Tetragonal Hg2PbS2Se from first principles

Hg2PbS2Se was built from Cd2ZnS2Se (I-4m2; itself made from CdS by substitution) by replacing Cd by Hg, then replacing Zn by Pb.

VASP relaxed the cell in PBEsol, with PBE PAW potentials (S, Se, Hg, Pb_d), a 450 eV cutoff, Gaussian smearing of 0.02 eV. That geometry also served for the hybrid HSE06 (VASP). A copy was also relaxed with the machine-learned potential PET-OMAD-S.

Computing times, on virtual CPUs of a shared server
Method | k-points | One run
PBEsol (VASP) | 6×6×6 | not given
rSCAN (GPAW) | 6×6×6 | 11 min on 4 CPUs
HSE06 (VASP) | 3×3×3 | not given
PET-OMAD-S | n/a | under 1 s on 1 CPU
One run is the wall time to compute the 6-atom cell from scratch, at fixed geometry with those k-points, plus any analysis of its bands, orbitals and charges, which differs between methods.

A machine-learned potential finds that this structure, once disturbed, distorts and gains at least 47 meV per atom. The HSE06 k-mesh misses a band edge, which was reached by a step of 0.45 eV along the PBEsol bands. Spin-orbit coupling is left out of the properties listed below, though the crystal holds Hg and Pb. The formation energy's elemental references include the S8 molecule.

The crystal is tetragonal (I-4m2). Its primitive cell in extended XYZ format, in Å:
6
Lattice="0 -4.3574 0 -4.3574 0 0 2.1787 -2.1787 -9.3484" pbc="T T T"
S 0 -2.179 -1.79
S 0 -2.179 -7.559
Pb 0 0 0
Se -2.179 -4.357 -4.674
Hg 0 -4.357 -6.196
Hg -2.179 -2.179 -3.152

Band gap (eV): PBEsol gives 0.48, HSE06 gives 1.10
Formation energy (eV/atom): PBEsol gives −0.199, PET-OMAD-S gives −0.220
Volume per atom (Å³): PBEsol gives 29.58, PET-OMAD-S gives 29.43
Harmonic-mean electron mass (m_e): PBEsol gives 0.283
Harmonic-mean hole mass (m_e): PBEsol gives 0.35
Highest TO phonon at Γ (cm⁻¹): PBEsol gives 244, PET-OMAD-S gives 231

In PBEsol the gap is direct.

At 0 K, PBEsol finds a vibration that is very soft or unstable.